Trigonal TaWMo2Se8 from first principles

The starting structure is that of MoSe2 (P6_3/mmc), with 1/4 of the Mo replaced by Ta and 1/4 of the Mo replaced by W in one ordered arrangement.

The geometry is from PBE+D3(BJ) (VASP, 450 eV cutoff) under symmetry constraints.

Computing times, on virtual CPUs of a shared server
Method | k-points | One run
PBE+D3(BJ) (VASP) | 11×11×1 | 3.7 min on 1 CPU
One run is the wall time to compute the 12-atom cell from scratch, at fixed geometry with those k-points, plus any analysis of its bands, orbitals and charges, which differs between methods.

The density of states is a broadened average over interpolated bands, and can be 20% or more from the value at the Fermi level itself.

The crystal is trigonal (P3m1). Its primitive cell in POSCAR format:
TaWMo2Se8
1.0
-1.6586 -2.8727 0
3.3171 0 0
0 0 25.3853
Se Mo Ta W
8 2 1 1
Direct
0.3333 0.6667 0.4408
0.6667 0.3333 0.1916
0.3333 0.6667 0.3099
0.6667 0.3333 0.0598
0.3333 0.6667 0.9423
0.6667 0.3333 0.6898
0.3333 0.6667 0.8068
0.6667 0.3333 0.5589
0.6667 0.3333 0.3754
0.3333 0.6667 0.6243
0.6667 0.3333 0.8746
0.3333 0.6667 0.1257

Formation energy (eV/atom): PBE+D3(BJ) gives −0.669
Volume per atom (Å³): PBE+D3(BJ) gives 20.16
Density of states within 0.4 eV of E_F (states/eV per atom): PBE+D3(BJ) gives 0.20

It has no band gap in PBE+D3(BJ), and the states at the Fermi level are mainly Ta d and Se p.